Computed properties of AlGa3SbP3 (R3m)

This crystal was built from AlP (F-43m) by replacing 75% of the Al by Ga in an ordered pattern, then replacing 25% of the P by As in an ordered pattern, then replacing As by Sb.

Method
PBEsol: plane-wave DFT (Quantum ESPRESSO), gave the structure
G0W0@PBEsol: many-body GW (VASP), at the PBEsol geometry
PET-OMAD-S: machine-learned potential, relaxed for itself

Computing times, on virtual CPUs of a shared server
Method | k-points | One run
PBEsol (Quantum ESPRESSO) | 4×4×4 | 2.2 min on 2 CPUs
r2SCAN (GPAW) | 4×4×4 | not given
HSEsol (VASP) | 3×3×3 | not given
G0W0@PBEsol (VASP) | 2×2×2 | not given
PET-OMAD-S | n/a | under 1 s on 1 CPU
One run is the wall time to compute the 8-atom cell from scratch, at fixed geometry with those k-points, plus any analysis of its bands, orbitals and charges, which differs between methods.

The G0W0@PBEsol gap is rough, as its k-mesh is coarse. The formation energy's elemental references include orthorhombic P.

Structure
The crystal is trigonal (R3m). Its primitive cell in POSCAR format:
AlGa3SbP3
1.0
0.0006 0.0006 5.6117
-5.6117 0.0006 -0.0006
0.0006 -5.6117 -0.0006
Ga Al Sb P
3 1 1 3
Direct
0.9894 0.0125 0.0125
0.5125 0.4894 0.0125
0.5125 0.0125 0.4894
0.9846 0.4846 0.4846
0.2485 0.7485 0.7485
0.7503 0.2503 0.7519
0.7503 0.7519 0.2503
0.2519 0.2503 0.2503

Properties
Property | PBEsol | G0W0@PBEsol | PET-OMAD-S
Band gap (eV) | 0.44 | 0.93 | n/a
Formation energy (eV/atom) | −0.306 | n/a | −0.311
Volume per atom (Å³) | 22.09 | n/a | 22.10
Bulk modulus (GPa) | n/a | n/a | 70

In PBEsol the gap is direct; the valence edge is mainly P p and Sb p.

Stability
At 0 K, PBEsol in the program VASP finds no imaginary vibration at the zone centre.